In2PSb (Cm)

The starting structure is that of InP (F-43m), with 1/2 of the P replaced by Sb in one ordered arrangement.

Our DFT code relaxed the cell in PBE, with our DFT code's soft PAW datasets, plane waves to 420 eV, Gaussian smearing of 0.02 eV. That geometry also served for mBJ (VASP). A copy was also relaxed with the machine-learned potential PET-MAD-S 1.6.

Computing times, on virtual CPUs of a shared Intel Xeon (Granite Rapids) server
Method | k-points | One run
PBE (our DFT code) | 6×6×3 | 2.2 min on 1 CPU
mBJ (VASP) | 6×6×3 | not given
PBE0 (VASP) | 3×3×2 | not given
PET-MAD-S 1.6 | n/a | under 1 s on 1 CPU
One run is the wall time to compute the 8-atom cell from scratch, at fixed geometry with those k-points, plus any analysis of its bands, orbitals and charges, which differs between methods.

The formation energy's elemental references include orthorhombic P. A review of the runs doubts the band gap from PBE0 (VASP), as the step to a band edge, which was taken from another method's bands, may not hold here.

Property | Method and value
Band gap (eV) | PBE gives 0.00, mBJ gives 0.33
Formation energy (eV/atom) | PBE gives −0.147, PET-MAD-S 1.6 gives −0.268
Volume per atom (Å³) | PBE gives 31.12, PET-MAD-S 1.6 gives 29.95
Bulk modulus (GPa) | PBE gives 46, PET-MAD-S 1.6 gives 53
Harmonic-mean electron mass (m_e) | mBJ gives 0.043
Harmonic-mean hole mass (m_e) | mBJ gives 0.09

It has no band gap in PBE.

At 0 K, PBE finds no imaginary vibration at the zone centre.

The crystal is monoclinic (Cm). Its primitive cell in POSCAR format:
In2PSb
1.0
7.3608 -2.223 -0.006
7.3608 2.223 -0.006
-1.3445 0 7.6076
P In Sb
2 4 2
Direct
0.3138 0.3138 0.4469
0.0589 0.0589 0.676
0.0075 0.0075 0.9785
0.4929 0.4929 0.5167
0.7613 0.7613 0.2742
0.2388 0.2388 0.7287
0.8114 0.8114 0.9333
0.5655 0.5655 0.1957